Relaxed structures: In2AlP3

In In2AlP3, every P atom was replaced by N or As. Each began in the structure of In2AlP3, and the atoms and the lattice relaxed within its symmetry.

In2AlP3 (I-4m2), relaxed in PBEsol (VASP):
{"group": "I-4m2", "cell": {"a": 4.058, "c": 17.194}, "sites": [["Al", "2a", 0, 0, 0], ["In", "4e", 0, 0, 0.3376], ["P", "2c", 0, 0.5, 0.25], ["P", "4f", 0, 0.5, 0.574]]}

In2AlN3 (I-4m2), relaxed in PBEsol (VASP):
{"group": "I-4m2", "cell": {"a": 3.371, "c": 14.396}, "sites": [["Al", "2a", 0, 0, 0], ["In", "4e", 0, 0, 0.3414], ["N", "2c", 0, 0.5, 0.25], ["N", "4f", 0, 0.5, 0.566]]}

In2AlAs3 (I-4m2), relaxed in PBEsol (VASP):
{"group": "I-4m2", "cell": {"a": 4.209, "c": 17.815}, "sites": [["Al", "2a", 0, 0, 0], ["As", "2c", 0, 0.5, 0.25], ["As", "4f", 0, 0.5, 0.5745], ["In", "4e", 0, 0, 0.3373]]}

In2AlAs3 (I-4m2), held on the lattice of In2AlP3, relaxed in PBEsol (VASP):
{"group": "I-4m2", "cell": {"a": 4.058, "c": 17.193}, "sites": [["Al", "2a", 0, 0, 0], ["As", "2c", 0, 0.5, 0.25], ["As", "4f", 0, 0.5, 0.5738], ["In", "4e", 0, 0, 0.3376]]}
